Hexagonal ScRuGa from first principles

The starting structure is a guess, made by putting other elements into another crystal's structure, and relaxing or resizing it with learned potentials.

How was it computed?
r2SCAN: meta-GGA DFT (our DFT code), gave the structure
HSE06: hybrid DFT (our DFT code), relaxed for itself
PBEsol: plane-wave DFT (our DFT code), relaxed for itself

Computing times, on virtual CPUs of a shared AMD EPYC server
Method | k-points | One run
r2SCAN (our DFT code) | 5×5×10 | 61 s on 1 CPU
r2SCAN (VASP) | 5×5×10 | not given
PBEsol (our DFT code) | 5×5×10 | 35 s on 1 CPU
MS0 (VASP) | 5×5×10 | not given
r2SCAN+SOC (our DFT code) | 5×5×10 | 1.9 min on 1 CPU
HSE06 (our DFT code) | 5×5×10 | 78 s on 6 CPUs
HISS (our DFT code) | 5×5×10 | 69 s on 6 CPUs
PBEsol+DMFT (w2dynamics) | 12×6×6 | not given
One run is the wall time to compute the 9-atom cell from scratch, at fixed geometry with those k-points, plus any analysis of its bands, orbitals and charges, which differs between methods. DMFT's k-points and times are for primitive cells, which can have fewer atoms, and one run covers its bands and all the iterations of its loop.

HSE06 tends to make a metal's bands too wide and its moments too large, so a GGA is often nearer to measurement. The density of states is a broadened average over interpolated bands, and can be 20% or more from the value at the Fermi level itself.

Where are the atoms?
Hexagonal, P-62m (No. 189), with a = 7.130 Å, c = 3.312 Å
Sc 3f (0, 0.6179, 0)
Ga 1a (0, 0, 0), 2d (1/3, 2/3, 1/2)
Ru 3g (0, 0.2664, 1/2)

What does the calculation predict?
Formation energy (eV/atom): r2SCAN gives −0.679, HSE06 gives −0.756, PBEsol gives −0.615
Volume per atom (Å³): r2SCAN gives 16.20, HSE06 gives 16.15, PBEsol gives 15.87
Bulk modulus (GPa): PBEsol gives 151
Density of states at E_F (states/eV per atom): r2SCAN gives 0.51, HSE06 gives 0.34, PBEsol gives 0.56
Shear modulus (GPa): PBEsol gives 60
Debye temperature from elasticity (K): PBEsol gives 376

It has no band gap in r2SCAN, and the states at the Fermi level are mainly Sc d and Ru d. It has none in HSE06 or HISS either. Dynamical mean-field theory (PBEsol+DMFT in w2dynamics; U = 4.7 eV and J = 0.62 eV on Ru d) describes the paramagnet at 600 K. Such results depend on U and J. The paramagnet is a Fermi liquid. It has a mass enhancement of 1.1 and no large unscreened d moment.

What has been measured?
A sample of this composition has been made, with a cell that fits P63/mmc (Heletta et al., 2019).

What is known of its stability?
At 0 K, PBEsol finds an imaginary vibration in a supercell of 144 atoms, which may only come from too few k-points.